Ti2V2Si3 (C2/m)

This crystal was derived from Ti2V2C3 (C2/m) by replacing C by Si.

How was it computed?
The geometry is from r2SCAN (VASP, 520 eV cutoff) under symmetry constraints. Single-point runs followed with SG4 (VASP). Values from PBEsol (ABINIT) and the machine-learned potential MACE-MPA-0 follow a separate relaxation.

Computing times, on virtual CPUs of a shared AMD EPYC server
Method | k-points | One run
r2SCAN (VASP) | 13×13×8 | not given
r2SCAN (GPAW) | 13×13×8 | 13 min on 8 CPUs
PBEsol (ABINIT) | 13×13×8 | not given
SG4 (VASP) | 13×13×8 | not given
MACE-MPA-0 | n/a | under 1 s on 1 CPU
One run is the wall time to compute the 7-atom cell from scratch, at fixed geometry with those k-points, plus any analysis of its bands, orbitals and charges, which differs between methods.

The cell's proportions changed by 44% as it relaxed. SG4 is a GGA for solids, built on the semiclassical atom's expansion to fourth order. The density of states is a broadened average over interpolated bands, and can be 20% or more from the value at the Fermi level itself.

Where are the atoms?
The crystal is monoclinic (C2/m). Its primitive cell in extended XYZ format, in Å:
7
Lattice="1.7334 4.6764 -0.5824 -1.7334 4.6764 -0.5824 0 -1.7108 6.3665" pbc="T T T"
Si 0 0 0
Si 0 1.656 4.689
Si 0 5.986 0.513
Ti 0 3.208 0.967
Ti 0 4.435 4.235
V 0 0.437 2.57
V 0 7.205 2.632

What does the calculation predict?
Property | Method and value
Formation energy (eV/atom) | r2SCAN gives −0.464, PBEsol gives −0.502, MACE-MPA-0 gives −0.483
Volume per atom (Å³) | r2SCAN gives 14.25, PBEsol gives 14.04, MACE-MPA-0 gives 13.85
Bulk modulus (GPa) | MACE-MPA-0 gives 152
Density of states within 0.4 eV of E_F (states/eV per atom) | r2SCAN gives 0.59, PBEsol gives 0.65, SG4 gives 0.65

It has no band gap in r2SCAN, and the states at the Fermi level are mainly V d and Ti d.

What is known of its stability?
At 0 K, MACE-MPA-0 finds no imaginary vibration in a supercell of 56 atoms.